Magnetic moments of DyMn4Co3O12 (Im-3)

The starting structure is that of PrMn4Cu3O12 (Im-3), with Pr replaced by Dy, and Cu replaced by Co.

Method
VASP relaxed the atoms and the lattice in PBE+U, with PBE PAW potentials (O, Mn_pv, Co, Dy_3), a 520 eV cutoff, Gaussian smearing of 0.05 eV, U = 3.9 eV on Mn d, U = 3.32 eV on Co d and 4×4×4 k-points along the computed cell's own vectors. r2SCAN was run once at that geometry, with no U, from the same starting spins. The spins are collinear and spin–orbit coupling is left out, so no moment has an orbital part. An atom's moment is the part within a sphere round it, so the atoms' moments needn't add up to the cell's. In a test, such moments on V to Ni lay typically 0.2 to 0.4 μB from measured ordered moments. In a test, a search of spin orders like the one below ended with antiparallel spins for three in four known antiferromagnets, and with parallel ones for seven in eight ferromagnets.

Computing times, on virtual CPUs of a shared server
Method | k-points | Work | Runs | Total CPU time
PBE+U (VASP) | 4×4×4 | 1 cell of 20 atoms, relaxed | 15 | 8.4 h
r2SCAN (VASP) | 4×4×4 | 1 cell of 20 atoms, fixed geometry | 1 | 21 min
A total includes any relaxation, mostly from another method's geometry, and further runs for band edges, spin states, other properties or references, whose cells and meshes can differ.

The 4f electrons of Dy are frozen in the core, as in Dy³⁺, so no computed moment includes theirs. By Hund's rules the free ion has 10 μB, from spin and orbit together, and a crystal's field can lower that. In a metal, r2SCAN tends to overstate moments. The PBE+U formation energy is against the pure elements, each relaxed by the same method but with no U on Mn or Co. It includes the fitted corrections of Wang et al. (2021) that the Materials Project uses: −0.687 eV for each O, −1.668 eV for each Mn and −1.638 eV for each Co. In a test on known compounds, such values lay typically 0.05 eV per atom from measured enthalpies, and over 0.18 in one case of ten. It doesn't show whether the crystal is stable against other compounds.

Results
Property | Method and value
Net spin moment of the 20-atom cell, without the 4f electrons of Dy | PBE+U gives 22.00 μB, r2SCAN gives 22.00 μB
Formation energy | PBE+U gives −1.950 eV/atom
Volume | PBE+U gives 10.24 Å³ per atom

In PBE+U the state given has parallel spins, and no gap or one of under 0.1 eV. Its spins started with sizes of 5 μB on Mn and 0.6 μB on Co. The crystal was first relaxed from a start with parallel spins, and two other patterns of signs were then tried at that geometry. The first state is the one given. The nearest other had antiparallel spins that don't cancel, with a net moment of 10.00 μB for this cell, and lay 221 meV per atom of Co or Mn above it. An order that wasn't tried may lie lower. The relaxation kept the symmetry of the atoms and their starting spins. Any distortions of under 0.02 Å were then averaged out.

Structure
The crystal is cubic (Im-3). Its 20-atom cell in POSCAR format:
DyMn4Co3O12
1.0
-3.7134 3.7134 3.7134
3.7134 -3.7134 3.7134
3.7134 3.7134 -3.7134
O Mn Co Dy
12 4 3 1
Direct
0.1764 0.4746 0.2982
0.2982 0.8236 0.1218
0.5254 0.7018 0.8236
0.4746 0.2982 0.1764
0.7018 0.8236 0.5254
0.2982 0.1764 0.4746
0.8236 0.5254 0.7018
0.8782 0.7018 0.1764
0.1218 0.2982 0.8236
0.8236 0.1218 0.2982
0.7018 0.1764 0.8782
0.1764 0.8782 0.7018
0.5 0.5 0.5
0.5 0 0
0 0 0.5
0 0.5 0
0 0.5 0.5
0.5 0.5 0
0.5 0 0.5
0 0 0

Spin moments in μB, without the 4f electrons of Dy, in the same order of atoms:
PBE+U: −0.06 −0.06 −0.06 −0.06 −0.06 −0.06 −0.06 −0.06 −0.06 −0.06 −0.06 −0.06 3.61 3.61 3.61 3.61 2.60 2.60 2.60 0.04
r2SCAN: 0.03 0.03 0.03 0.03 0.03 0.03 0.03 0.03 0.03 0.03 0.03 0.03 3.35 3.35 3.35 3.35 2.56 2.56 2.56 0.03